Relaxed structures: W2MoReS8

One point defect at a time was put into W2MoReS8: Mo-on-W antisite; Re-on-W antisite. The perfect cell has 24 atoms. Its lattice was held, and the atoms relaxed.

A neutral Mo-on-W antisite in W2MoReS8 (Imm2), 24-atom cell, relaxed in rVV10:
24
Lattice="6.4096 0 0 -3.2048 0 -5.5813 -1.6024 12.4437 2.7907" pbc="T T T"
Mo -1.603 -0.001 -4.547
Mo 1.603 -0.001 -4.545
S 0 1.631 -3.724
S 3.204 1.633 -3.724
Mo -3.205 6.221 -3.718
W 0 6.221 -3.725
Re 0.008 0 -1.968
Re 3.197 0 -1.971
S 0 4.641 -1.858
S 3.205 4.637 -1.855
S 0 7.804 -1.861
S 3.205 7.807 -1.859
S 1.603 1.519 -0.927
S 4.807 1.511 -0.932
W -1.608 6.224 -0.924
W 1.608 6.224 -0.924
S -1.602 10.811 -0.932
S 1.602 10.809 -0.933
S 1.604 4.638 0.928
S 4.805 4.638 0.928
S 1.604 7.808 0.931
S 4.805 7.808 0.931
S 0.001 10.925 1.864
S 3.204 10.932 1.858

A neutral Re-on-W antisite in W2MoReS8 (Imm2), 24-atom cell, relaxed in r2SCAN+rVV10 (doubtful: the cells may differ in a second way, such as a distortion that only some of them made, so their differences needn't come from the stated change):
24
Lattice="6.3256 0 0 -3.1628 0 -5.5059 -1.5814 12.4377 2.753" pbc="T T T"
Mo -1.695 0.001 -4.488
Mo 1.698 0 -4.488
S 0.002 1.535 -3.659
S 3.164 1.702 -3.667
W 0 6.217 -3.664
Re -3.171 6.211 -3.642
Re 3.167 0.001 -2.03
Re 0.006 0.002 -1.841
S -0.002 4.645 -1.845
S 3.16 4.653 -1.836
S -0.004 7.79 -1.848
S 3.162 7.784 -1.844
S 1.624 1.496 -0.913
S 4.711 1.494 -0.914
W -1.577 6.22 -0.938
W 1.573 6.222 -0.941
S 1.585 10.736 -0.912
S -1.581 10.906 -0.903
S 1.565 4.67 0.914
S 4.752 4.667 0.913
S 1.561 7.763 0.921
S 4.756 7.768 0.917
S 0.041 10.948 1.838
S 3.131 10.946 1.836
